Crystal record: Cd3Zn3TeS3Se2 (Cm)

This crystal was built from Cd3Zn3S4Se2 (Cm; itself made from ZnS by substitution) by replacing 25% of the S by Te in an ordered pattern.

Method
Structure relaxed by HSE06 in our DFT code. Also run on that structure: G0W0@PBE (VASP).

Computing times, on virtual CPUs of a shared Intel Xeon server
Method | k-points | One run
HSE06 (our DFT code) | 5×3×5 | 5.8 min on 16 CPUs
r2SCAN (our DFT code) | 6×3×6 | 1.9 min on 6 CPUs
G0W0@PBE (VASP) | 2×1×2 | not given
evGW@r2SCAN (VASP) | 2×1×2 | not given
One run is the wall time to compute the 12-atom cell from scratch, at fixed geometry with those k-points, plus any analysis of its bands, orbitals and charges, which differs between methods. Semilocal runs correct the energies, forces and stresses of HSE06 (our DFT code) for a coarse k-mesh, and a single run's time leaves them out.

The G0W0@PBE gap is rough, as its basis and k-mesh aren't fully converged. Spin-orbit coupling is left out of the properties listed below, though the crystal holds Te. The formation energy's elemental references include the S8 molecule.

Structure
{"space_group": "Cm (No. 8)", "abc_angstrom": [18.07, 4.145, 8.293], "angles": [90, 103.39, 90], "sites": [["Te", "2a", 0.2445, 0, 0.8636], ["S", "2a", 0.5817, 0, 0.5476], ["S", "2a", 0.914, 0, 0.7179], ["S", "2a", 0.9274, 0, 0.2032], ["Zn", "2a", 0.9948, 0, 0.9907], ["Zn", "2a", 0.3418, 0, 0.6719], ["Zn", "2a", 0.6538, 0, 0.8207], ["Se", "2a", 0.2591, 0, 0.3902], ["Se", "2a", 0.5749, 0, 0.0283], ["Cd", "2a", 0.6653, 0, 0.3359], ["Cd", "2a", 0.9987, 0, 0.5079], ["Cd", "2a", 0.344, 0, 0.1722]]}

Properties
Band gap (eV): HSE06 gives 1.69, G0W0@PBE gives 1.47
Formation energy (eV/atom): HSE06 gives −0.783
Volume per atom (Å³): HSE06 gives 25.18

In HSE06 the gap is direct. evGW@r2SCAN tends to overestimate gaps. The self-consistent evGW@r2SCAN in the program VASP gives a band gap of 2.00 eV. PBEsol in our DFT code disagrees on the band gap, giving 0.72 eV.

Stability
At 0 K, PBEsol in our DFT code finds no imaginary vibration at the zone centre. Its HSE06 energy of mixing from Cd3Zn3S4Se2 and Cd3Zn3Te4Se2 in the Cm structure is +10 meV/atom.